Relaxed structures: BN

In BN, every B atom was replaced by Al or Ga. Each began in the structure of BN, and the atoms and the lattice relaxed within its symmetry.

AlN (P-6m2), unstable to distortion according to a learned potential, relaxed in rev-vdW-DF2 (Quantum ESPRESSO):
{"group": "P-6m2", "cell": {"a": 3.155, "c": 5.556}, "sites": [["Al", "1a", 0, 0, 0], ["Al", "1d", "1/3", "2/3", 0.5], ["N", "1c", "1/3", "2/3", 0], ["N", "1f", "2/3", "1/3", 0.5]]}
